Relaxed structures: In3GaAl4SbAs7

Biaxial strain was applied to In3GaAl4SbAs7 in the (100) plane. Positive strain is tensile. Indices refer to the conventional cell of the ordered crystal (Pm). The atoms and the rest of the lattice relaxed, so that the only stress is the imposed one.

In3GaAl4SbAs7 (Pm), +1.2% biaxial strain in the (100) plane, relaxed in HSE06 (VASP):
{"group": "Pm", "cell": {"a": 7.173, "b": 4.21, "c": 14.006, "beta": 100.75}, "sites": [["Al", "1a", 0.2473, 0, 0.7504], ["Al", "1a", 0.9978, 0, 0.9892], ["Al", "1b", 0.4993, 0.5, 0.9996], ["Al", "1b", 0.9978, 0.5, 0.5002], ["As", "1a", 0.3137, 0, 0.9351], ["As", "1a", 0.55, 0, 0.693], ["As", "1a", 0.8226, 0, 0.436], ["As", "1b", 0.0733, 0.5, 0.6844], ["As", "1b", 0.3009, 0.5, 0.443], ["As", "1b", 0.5749, 0.5, 0.1846], ["As", "1b", 0.8133, 0.5, 0.9428], ["Ga", "1a", 0.7419, 0, 0.2517], ["In", "1a", 0.5016, 0, 0.5037], ["In", "1b", 0.2647, 0.5, 0.2549], ["In", "1b", 0.7519, 0.5, 0.7525], ["Sb", "1a", 0.049, 0, 0.179]]}

In3GaAl4SbAs7 (Pm), +1.2% biaxial strain in the (100) plane, relaxed in PBEsol (VASP):
{"group": "Pm", "cell": {"a": 7.161, "b": 4.206, "c": 13.998, "beta": 100.76}, "sites": [["Al", "1a", 0.2466, 0, 0.7504], ["Al", "1a", 0.998, 0, 0.9886], ["Al", "1b", 0.499, 0.5, 0.9998], ["Al", "1b", 0.9968, 0.5, 0.5002], ["As", "1a", 0.3143, 0, 0.9352], ["As", "1a", 0.5499, 0, 0.6929], ["As", "1a", 0.8224, 0, 0.4356], ["As", "1b", 0.0733, 0.5, 0.6843], ["As", "1b", 0.3007, 0.5, 0.4429], ["As", "1b", 0.5764, 0.5, 0.1848], ["As", "1b", 0.8132, 0.5, 0.943], ["Ga", "1a", 0.7415, 0, 0.2523], ["In", "1a", 0.502, 0, 0.5037], ["In", "1b", 0.2659, 0.5, 0.2551], ["In", "1b", 0.7522, 0.5, 0.7525], ["Sb", "1a", 0.0478, 0, 0.1789]]}

In3GaAl4SbAs7 (Pm), +1.2% biaxial strain in the (100) plane, relaxed in r2SCAN (VASP):
{"group": "Pm", "cell": {"a": 7.173, "b": 4.213, "c": 14.011, "beta": 100.76}, "sites": [["Al", "1a", 0.2468, 0, 0.7503], ["Al", "1a", 0.9973, 0, 0.9891], ["Al", "1b", 0.4989, 0.5, 0.9995], ["Al", "1b", 0.9977, 0.5, 0.5], ["As", "1a", 0.3131, 0, 0.9351], ["As", "1a", 0.5493, 0, 0.6932], ["As", "1a", 0.8232, 0, 0.4358], ["As", "1b", 0.0735, 0.5, 0.6841], ["As", "1b", 0.3007, 0.5, 0.4432], ["As", "1b", 0.5759, 0.5, 0.1844], ["As", "1b", 0.813, 0.5, 0.9431], ["Ga", "1a", 0.7421, 0, 0.2518], ["In", "1a", 0.5021, 0, 0.5038], ["In", "1b", 0.2656, 0.5, 0.2551], ["In", "1b", 0.752, 0.5, 0.7525], ["Sb", "1a", 0.0488, 0, 0.179]]}

In3GaAl4SbAs7 (Pm), +2.4% biaxial strain in the (100) plane, relaxed in HSE06 (VASP):
{"group": "Pm", "cell": {"a": 7.116, "b": 4.26, "c": 14.172, "beta": 101.4}, "sites": [["Al", "1a", 0.247, 0, 0.7503], ["Al", "1a", 0.9978, 0, 0.9896], ["Al", "1b", 0.4992, 0.5, 0.9999], ["Al", "1b", 0.9977, 0.5, 0.5003], ["As", "1a", 0.3139, 0, 0.9347], ["As", "1a", 0.5504, 0, 0.6926], ["As", "1a", 0.823, 0, 0.4357], ["As", "1b", 0.0733, 0.5, 0.6842], ["As", "1b", 0.3017, 0.5, 0.4428], ["As", "1b", 0.5747, 0.5, 0.1846], ["As", "1b", 0.8138, 0.5, 0.9426], ["Ga", "1a", 0.7417, 0, 0.2516], ["In", "1a", 0.5014, 0, 0.5041], ["In", "1b", 0.2638, 0.5, 0.2554], ["In", "1b", 0.7513, 0.5, 0.7529], ["Sb", "1a", 0.0494, 0, 0.1787]]}

In3GaAl4SbAs7 (Pm), +2.4% biaxial strain in the (100) plane, relaxed in PBEsol (VASP):
{"group": "Pm", "cell": {"a": 7.097, "b": 4.256, "c": 14.164, "beta": 101.42}, "sites": [["Al", "1a", 0.246, 0, 0.7504], ["Al", "1a", 0.9975, 0, 0.9891], ["Al", "1b", 0.4985, 0.5, 0.0001], ["Al", "1b", 0.9969, 0.5, 0.5003], ["As", "1a", 0.3142, 0, 0.9347], ["As", "1a", 0.5503, 0, 0.6925], ["As", "1a", 0.8233, 0, 0.4353], ["As", "1b", 0.0733, 0.5, 0.684], ["As", "1b", 0.3019, 0.5, 0.4427], ["As", "1b", 0.5767, 0.5, 0.1847], ["As", "1b", 0.8134, 0.5, 0.9427], ["Ga", "1a", 0.7411, 0, 0.2523], ["In", "1a", 0.5021, 0, 0.5041], ["In", "1b", 0.2645, 0.5, 0.2555], ["In", "1b", 0.7515, 0.5, 0.753], ["Sb", "1a", 0.0487, 0, 0.1787]]}

In3GaAl4SbAs7 (Pm), +2.4% biaxial strain in the (100) plane, relaxed in r2SCAN (VASP):
{"group": "Pm", "cell": {"a": 7.119, "b": 4.263, "c": 14.178, "beta": 101.38}, "sites": [["Al", "1a", 0.2464, 0, 0.7503], ["Al", "1a", 0.9971, 0, 0.9893], ["Al", "1b", 0.4987, 0.5, 0.9998], ["Al", "1b", 0.9977, 0.5, 0.5002], ["As", "1a", 0.3133, 0, 0.9347], ["As", "1a", 0.5497, 0, 0.6928], ["As", "1a", 0.8238, 0, 0.4356], ["As", "1b", 0.0735, 0.5, 0.684], ["As", "1b", 0.3015, 0.5, 0.4429], ["As", "1b", 0.5759, 0.5, 0.1845], ["As", "1b", 0.8134, 0.5, 0.9428], ["Ga", "1a", 0.7419, 0, 0.2518], ["In", "1a", 0.5019, 0, 0.5041], ["In", "1b", 0.2646, 0.5, 0.2555], ["In", "1b", 0.7513, 0.5, 0.7529], ["Sb", "1a", 0.0492, 0, 0.1787]]}

In3GaAl4SbAs7 (Pm), +3.6% biaxial strain in the (100) plane, relaxed in HSE06 (VASP):
{"group": "Pm", "cell": {"a": 7.071, "b": 4.31, "c": 14.339, "beta": 102.01}, "sites": [["Al", "1a", 0.2468, 0, 0.7502], ["Al", "1a", 0.9978, 0, 0.9899], ["Al", "1b", 0.4992, 0.5, 0.0001], ["Al", "1b", 0.9978, 0.5, 0.5003], ["As", "1a", 0.3141, 0, 0.9344], ["As", "1a", 0.551, 0, 0.6923], ["As", "1a", 0.8234, 0, 0.4356], ["As", "1b", 0.0733, 0.5, 0.684], ["As", "1b", 0.3024, 0.5, 0.4425], ["As", "1b", 0.5742, 0.5, 0.1846], ["As", "1b", 0.8143, 0.5, 0.9424], ["Ga", "1a", 0.7414, 0, 0.2516], ["In", "1a", 0.5012, 0, 0.5043], ["In", "1b", 0.2627, 0.5, 0.2558], ["In", "1b", 0.7508, 0.5, 0.7533], ["Sb", "1a", 0.0497, 0, 0.1785]]}

In3GaAl4SbAs7 (Pm), +3.6% biaxial strain in the (100) plane, relaxed in PBEsol (VASP):
{"group": "Pm", "cell": {"a": 7.041, "b": 4.306, "c": 14.33, "beta": 102.13}, "sites": [["Al", "1a", 0.2457, 0, 0.7503], ["Al", "1a", 0.9977, 0, 0.9893], ["Al", "1b", 0.4986, 0.5, 0.0002], ["Al", "1b", 0.9969, 0.5, 0.5005], ["As", "1a", 0.3147, 0, 0.9343], ["As", "1a", 0.5509, 0, 0.6921], ["As", "1a", 0.824, 0, 0.4351], ["As", "1b", 0.0735, 0.5, 0.6839], ["As", "1b", 0.3027, 0.5, 0.4425], ["As", "1b", 0.5762, 0.5, 0.1847], ["As", "1b", 0.8141, 0.5, 0.9424], ["Ga", "1a", 0.7401, 0, 0.2524], ["In", "1a", 0.5021, 0, 0.5044], ["In", "1b", 0.2631, 0.5, 0.256], ["In", "1b", 0.7512, 0.5, 0.7534], ["Sb", "1a", 0.0486, 0, 0.1783]]}

In3GaAl4SbAs7 (Pm), +3.6% biaxial strain in the (100) plane, relaxed in r2SCAN (VASP):
{"group": "Pm", "cell": {"a": 7.067, "b": 4.313, "c": 14.344, "beta": 102.01}, "sites": [["Al", "1a", 0.246, 0, 0.7502], ["Al", "1a", 0.997, 0, 0.9896], ["Al", "1b", 0.4986, 0.5, 0], ["Al", "1b", 0.9978, 0.5, 0.5003], ["As", "1a", 0.3134, 0, 0.9344], ["As", "1a", 0.5501, 0, 0.6925], ["As", "1a", 0.8244, 0, 0.4355], ["As", "1b", 0.0735, 0.5, 0.6838], ["As", "1b", 0.3023, 0.5, 0.4426], ["As", "1b", 0.576, 0.5, 0.1845], ["As", "1b", 0.8137, 0.5, 0.9425], ["Ga", "1a", 0.7415, 0, 0.2521], ["In", "1a", 0.5017, 0, 0.5044], ["In", "1b", 0.2637, 0.5, 0.2558], ["In", "1b", 0.7507, 0.5, 0.7533], ["Sb", "1a", 0.0495, 0, 0.1785]]}

In3GaAl4SbAs7 (Pm), +3.6% biaxial strain in the (100) plane, other dimensions held, relaxed in HSE06 (VASP):
{"group": "Pm", "cell": {"a": 7.236, "b": 4.31, "c": 14.338, "beta": 100.52}, "sites": [["Al", "1a", 0.2478, 0, 0.7501], ["Al", "1a", 0.9975, 0, 0.9901], ["Al", "1b", 0.4994, 0.5, 0.9999], ["Al", "1b", 0.9986, 0.5, 0.5002], ["As", "1a", 0.3136, 0, 0.9348], ["As", "1a", 0.5511, 0, 0.6924], ["As", "1a", 0.8229, 0, 0.4361], ["As", "1b", 0.0735, 0.5, 0.6844], ["As", "1b", 0.3023, 0.5, 0.4425], ["As", "1b", 0.574, 0.5, 0.1849], ["As", "1b", 0.8138, 0.5, 0.9422], ["Ga", "1a", 0.7418, 0, 0.2515], ["In", "1a", 0.5003, 0, 0.5039], ["In", "1b", 0.2624, 0.5, 0.255], ["In", "1b", 0.7506, 0.5, 0.7527], ["Sb", "1a", 0.0503, 0, 0.1792]]}

In3GaAl4SbAs7 (Pm), +3.6% biaxial strain in the (100) plane, other dimensions held, relaxed in PBEsol (VASP):
{"group": "Pm", "cell": {"a": 7.231, "b": 4.306, "c": 14.329, "beta": 100.48}, "sites": [["Al", "1a", 0.2471, 0, 0.7502], ["Al", "1a", 0.9975, 0, 0.9893], ["Al", "1b", 0.499, 0.5, 0.9999], ["Al", "1b", 0.9978, 0.5, 0.5004], ["As", "1a", 0.3142, 0, 0.9348], ["As", "1a", 0.5511, 0, 0.6922], ["As", "1a", 0.8231, 0, 0.4359], ["As", "1b", 0.0736, 0.5, 0.6843], ["As", "1b", 0.3023, 0.5, 0.4424], ["As", "1b", 0.5754, 0.5, 0.1851], ["As", "1b", 0.8137, 0.5, 0.9421], ["Ga", "1a", 0.741, 0, 0.2525], ["In", "1a", 0.501, 0, 0.5039], ["In", "1b", 0.2639, 0.5, 0.2554], ["In", "1b", 0.7509, 0.5, 0.7526], ["Sb", "1a", 0.0485, 0, 0.179]]}

In3GaAl4SbAs7 (Pm), +3.6% biaxial strain in the (100) plane, other dimensions held, relaxed in r2SCAN (VASP):
{"group": "Pm", "cell": {"a": 7.237, "b": 4.313, "c": 14.343, "beta": 100.52}, "sites": [["Al", "1a", 0.2474, 0, 0.7501], ["Al", "1a", 0.9968, 0, 0.9898], ["Al", "1b", 0.499, 0.5, 0.9998], ["Al", "1b", 0.9987, 0.5, 0.5002], ["As", "1a", 0.3131, 0, 0.9348], ["As", "1a", 0.5504, 0, 0.6925], ["As", "1a", 0.8238, 0, 0.4361], ["As", "1b", 0.0739, 0.5, 0.6842], ["As", "1b", 0.3021, 0.5, 0.4426], ["As", "1b", 0.5754, 0.5, 0.1848], ["As", "1b", 0.8134, 0.5, 0.9423], ["Ga", "1a", 0.7419, 0, 0.2519], ["In", "1a", 0.5007, 0, 0.5039], ["In", "1b", 0.2631, 0.5, 0.255], ["In", "1b", 0.7506, 0.5, 0.7527], ["Sb", "1a", 0.0499, 0, 0.1791]]}
